Crystal record: MgAu2C2 (P-3m1)

This crystal was derived from MgAl2C2 (P-3m1) by replacing Al by Au.

We optimised the atoms and lattice with plane-wave PBE in ABINIT, keeping the symmetry. For comparison we relaxed it with the machine-learned potential PET-OMat-S and revPBE (GPAW).

Computing times, on virtual CPUs of a shared server
Method | k-points | One run
PBE (ABINIT) | 11×11×5 | 2.7 min on 2 CPUs
revPBE (GPAW) | 11×11×5 | not given
r2SCAN (VASP) | 11×11×5 | not given
PET-OMat-S | n/a | under 1 s on 1 CPU
One run is the wall time to compute the 5-atom cell from scratch, at fixed geometry with those k-points, plus any analysis of its bands, orbitals and charges, which differs between methods.

A machine-learned potential finds that this structure, once disturbed, distorts and gains at least 158 meV per atom. The density of states is a broadened average over interpolated bands, and can be 20% or more from the value at the Fermi level itself. The formation energy's elemental references include diamond-cubic C.

The crystal is trigonal (P-3m1). Its primitive cell in extended XYZ format, in Å:
5
Lattice="3.7344 0 0 -1.8672 3.234 0 0 0 5.9857" pbc="T T T"
C 0 2.156 1.628
C 1.867 1.078 4.358
Mg 0 0 0
Au 1.867 1.078 1.869
Au 0 2.156 4.117

Property | Method and value
Formation energy (eV/atom) | PBE gives 1.192, PET-OMat-S gives 1.171, revPBE gives 1.191
Volume per atom (Å³) | PBE gives 14.46, PET-OMat-S gives 14.32, revPBE gives 14.80
Density of states at E_F (states/eV per atom) | PBE gives 0.54, revPBE gives 0.56

It has no band gap in PBE, and the states at the Fermi level are mainly Au d and C p.

At 0 K, PET-OMat-S finds it unstable against strain. In PBE it is unstable against its elements.